Relaxed structures: TiSiC2

Biaxial strain was applied to TiSiC2 in the (10-10) plane. Positive strain is tensile. Indices refer to the conventional cell of the ordered crystal (P63mc). The atoms and the rest of the lattice relaxed, so that the only stress is the imposed one.

TiSiC2 (P63mc), relaxed in rMS-RPBEl (VASP):
{"group": "P6_3mc", "cell": {"a": 3.241, "c": 10.441}, "sites": [["C", "2a", 0, 0, 0.4891], ["C", "2b", "1/3", "2/3", 0.257], ["Si", "2b", "1/3", "2/3", 0.4374], ["Ti", "2a", 0, 0, 0.1925]]}

TiSiC2 (P63mc), -1.5% biaxial strain in the (10-10) plane, relaxed in r2SCAN (VASP):
{"group": "Cmc2_1", "cell": {"a": 3.18, "b": 5.651, "c": 10.211}, "sites": [["C", "4a", 0, 0, 0.0115], ["C", "4a", 0, 0.3292, 0.7441], ["Si", "4a", 0, 0.3318, 0.5621], ["Ti", "4a", 0, 0.0009, 0.3063]]}

TiSiC2 (P63mc), -1.5% biaxial strain in the (10-10) plane, relaxed in PBEsol (Quantum ESPRESSO):
{"group": "Cmc2_1", "cell": {"a": 3.174, "b": 5.644, "c": 10.12}, "sites": [["C", "4a", 0, 0.0003, 0.0119], ["C", "4a", 0, 0.3288, 0.7454], ["Si", "4a", 0, 0.3311, 0.5613], ["Ti", "4a", 0, 0.0011, 0.3054]]}

TiSiC2 (P63mc), -1.5% biaxial strain in the (10-10) plane, relaxed in rMS-RPBEl (VASP):
{"group": "Cmc2_1", "cell": {"a": 3.193, "b": 5.673, "c": 10.283}, "sites": [["C", "4a", 0, 0.0003, 0.0114], ["C", "4a", 0, 0.3289, 0.7439], ["Si", "4a", 0, 0.3315, 0.5621], ["Ti", "4a", 0, 0.0012, 0.3066]]}

TiSiC2 (P63mc), -3% biaxial strain in the (10-10) plane, relaxed in r2SCAN (VASP):
{"group": "Cmc2_1", "cell": {"a": 3.131, "b": 5.712, "c": 10.056}, "sites": [["C", "4a", 0, 0.0007, 0.0121], ["C", "4a", 0, 0.3248, 0.7452], ["Si", "4a", 0, 0.3296, 0.5616], ["Ti", "4a", 0, 0.0021, 0.3051]]}

TiSiC2 (P63mc), -3% biaxial strain in the (10-10) plane, relaxed in PBEsol (Quantum ESPRESSO):
{"group": "Cmc2_1", "cell": {"a": 3.125, "b": 5.712, "c": 9.966}, "sites": [["C", "4a", 0, 0.0006, 0.0127], ["C", "4a", 0, 0.3242, 0.7466], ["Si", "4a", 0, 0.3288, 0.5607], ["Ti", "4a", 0, 0.0024, 0.304]]}

TiSiC2 (P63mc), -3% biaxial strain in the (10-10) plane, relaxed in rMS-RPBEl (VASP):
{"group": "Cmc2_1", "cell": {"a": 3.144, "b": 5.738, "c": 10.127}, "sites": [["C", "4a", 0, 0.0009, 0.012], ["C", "4a", 0, 0.3235, 0.745], ["Si", "4a", 0, 0.3292, 0.5616], ["Ti", "4a", 0, 0.0033, 0.3053]]}

TiSiC2 (P63mc), -4.5% biaxial strain in the (10-10) plane, relaxed in r2SCAN (VASP):
{"group": "Cmc2_1", "cell": {"a": 3.083, "b": 5.779, "c": 9.9}, "sites": [["C", "4a", 0, 0.0012, 0.0128], ["C", "4a", 0, 0.3203, 0.7464], ["Si", "4a", 0, 0.3273, 0.5611], ["Ti", "4a", 0, 0.0034, 0.3037]]}

TiSiC2 (P63mc), -4.5% biaxial strain in the (10-10) plane, relaxed in PBEsol (Quantum ESPRESSO):
{"group": "Cmc2_1", "cell": {"a": 3.077, "b": 5.783, "c": 9.812}, "sites": [["C", "4a", 0, 0.0011, 0.0136], ["C", "4a", 0, 0.3194, 0.748], ["Si", "4a", 0, 0.3262, 0.56], ["Ti", "4a", 0, 0.0038, 0.3025]]}

TiSiC2 (P63mc), -4.5% biaxial strain in the (10-10) plane, relaxed in rMS-RPBEl (VASP):
{"group": "Cmc2_1", "cell": {"a": 3.096, "b": 5.805, "c": 9.97}, "sites": [["C", "4a", 0, 0.0014, 0.0128], ["C", "4a", 0, 0.3186, 0.7463], ["Si", "4a", 0, 0.327, 0.5611], ["Ti", "4a", 0, 0.0049, 0.3038]]}

TiSiC2 (P63mc), -4.5% biaxial strain in the (10-10) plane, other dimensions held, relaxed in r2SCAN (VASP):
{"group": "Cmc2_1", "cell": {"a": 3.083, "b": 5.591, "c": 9.9}, "sites": [["C", "4a", 0, 0.0005, 0.0126], ["C", "4a", 0, 0.3251, 0.745], ["Si", "4a", 0, 0.3292, 0.5609], ["Ti", "4a", 0, 0.0021, 0.3056]]}

TiSiC2 (P63mc), -4.5% biaxial strain in the (10-10) plane, other dimensions held, relaxed in PBEsol (Quantum ESPRESSO):
{"group": "Cmc2_1", "cell": {"a": 3.077, "b": 5.581, "c": 9.812}, "sites": [["C", "4a", 0, 0.0005, 0.0132], ["C", "4a", 0, 0.3247, 0.7463], ["Si", "4a", 0, 0.3286, 0.5599], ["Ti", "4a", 0, 0.0023, 0.3046]]}

TiSiC2 (P63mc), -4.5% biaxial strain in the (10-10) plane, other dimensions held, relaxed in rMS-RPBEl (VASP):
{"group": "Cmc2_1", "cell": {"a": 3.096, "b": 5.615, "c": 9.97}, "sites": [["C", "4a", 0, 0.0002, 0.0125], ["C", "4a", 0, 0.3253, 0.7449], ["Si", "4a", 0, 0.3294, 0.5609], ["Ti", "4a", 0, 0.0018, 0.3058]]}
